Crystal record: MgRh2O6 (P-31m)

MgRh2O6 was derived from CaRh2O6 (P-31m) by replacing Ca by Mg.

We optimised the atoms and lattice with plane-wave PBEsol in our DFT code, keeping the symmetry. For comparison we relaxed it with the hybrid HSE06 (our DFT code), the machine-learned potential MACE-MPA-0 and r2SCAN (our DFT code).

Computing times, on virtual CPUs of a shared AMD EPYC server
Method | k-points | One run
PBEsol (our DFT code) | 7×7×6 | 12 s on 1 CPU
r2SCAN+SOC (VASP) | 7×7×6 | not given
r2SCAN (our DFT code) | 7×7×6 | 21 s on 1 CPU
MS1 (VASP) | 7×7×6 | not given
HSE06 (our DFT code) | 7×7×6 | 38 s on 4 CPUs
MACE-MPA-0 | n/a | under 1 s on 1 CPU
PBEsol+DMFT (w2dynamics) | 10×10×10 | not given
One run is the wall time to compute the 9-atom cell from scratch, at fixed geometry with those k-points, plus any analysis of its bands, orbitals and charges, which differs between methods. DMFT's k-points and times are for primitive cells, which can have fewer atoms, and one run covers its bands and all the iterations of its loop.

HSE06 tends to make a metal's bands too wide and its moments too large, so a GGA is often nearer to measurement. The density of states is a broadened average over interpolated bands, and can be 20% or more from the value at the Fermi level itself.

Property | Method and value
Formation energy (eV/atom) | PBEsol gives −1.090, HSE06 gives −0.805, MACE-MPA-0 gives −1.171, r2SCAN gives −1.130
Volume per atom (Å³) | PBEsol gives 10.55, HSE06 gives 10.48, MACE-MPA-0 gives 11.29, r2SCAN gives 10.60
Bulk modulus (GPa) | PBEsol gives 127, HSE06 gives 138, MACE-MPA-0 gives 113, r2SCAN gives 134
Density of states at E_F (states/eV per atom) | PBEsol gives 0.88, HSE06 gives 0.42, r2SCAN gives 0.88
Shear modulus (GPa) | PBEsol gives 62, HSE06 gives 68, MACE-MPA-0 gives 58, r2SCAN gives 68
Debye temperature from elasticity (K) | PBEsol gives 499, HSE06 gives 523, MACE-MPA-0 gives 488, r2SCAN gives 522

It has no band gap in PBEsol, and the states at the Fermi level are mainly O p and Rh d. It has none in HSE06 either. Dynamical mean-field theory (PBEsol+DMFT in w2dynamics; U = 4.5 eV and J = 0.67 eV on Rh d; a static U of 8 eV on O p) describes the paramagnet at 600 K. Such results depend on U and J, and some true Mott insulators stay metals. The paramagnet is a Fermi liquid. It has a mass enhancement of 1.2 and no large unscreened d moment.

At 0 K, PBEsol finds no imaginary vibration at the zone centre.

The crystal is trigonal (P-31m). Its primitive cell in POSCAR format:
MgRh2O6
1.0
5.0249 0 0
-2.5125 4.3517 0
0 0 4.3441
O Mg Rh
6 1 2
Direct
0.3529 0 0.2572
0.6471 0 0.7428
0 0.3529 0.2572
0 0.6471 0.7428
0.6471 0.6471 0.2572
0.3529 0.3529 0.7428
0 0 0
0.3333 0.6667 0.5
0.6667 0.3333 0.5